Ga2Al2SiCO2 (P3m1)

Ga2Al2SiCO2 was modelled from GaAlCO (P3m1; itself made from GaN by substitution) by making a 1 + 1 superlattice of C and Si (0001) planes (on the ordered crystal's own axes).

PBEsol: plane-wave DFT (VASP), gave the structure
MACE-MPA-0: machine-learned potential, relaxed for itself

Computing times, on virtual CPUs of a shared server
Method | k-points | One run
PBEsol (VASP) | 13×13×4 | 3 min on 2 CPUs
TPSS (VASP) | 13×13×4 | 3.3 min on 12 CPUs
MACE-MPA-0 | n/a | under 1 s on 1 CPU
One run is the wall time to compute the 8-atom cell from scratch, at fixed geometry with those k-points, plus any analysis of its bands, orbitals and charges, which differs between methods.

A machine-learned potential finds that this structure, once disturbed, distorts and gains at least 70 meV per atom. The density of states is a broadened average over interpolated bands, and can be 20% or more from the value at the Fermi level itself. The formation energy's elemental references include diamond-cubic C.

The crystal is trigonal (P3m1). Its primitive cell in extended XYZ format, in Å:
8
Lattice="3.3562 0 0 -1.6781 2.9066 0 0 0 11.5065" pbc="T T T"
Si 0 1.938 1.969
C 0 1.938 8.017
O 0 0 5.271
O 0 0 10.376
Al 0 0 3.44
Al 0 0 8.437
Ga 0 1.938 11.034
Ga 0 1.938 6.112

Formation energy (eV/atom): PBEsol gives −0.608, MACE-MPA-0 gives −0.678
Volume per atom (Å³): PBEsol gives 14.03, MACE-MPA-0 gives 14.49
Density of states within 0.4 eV of E_F (states/eV per atom): PBEsol gives 0.26

It has no band gap in PBEsol.

At 0 K, MACE-MPA-0 finds it unstable, with imaginary vibration in a supercell of 32 atoms (down to 141i cm⁻¹).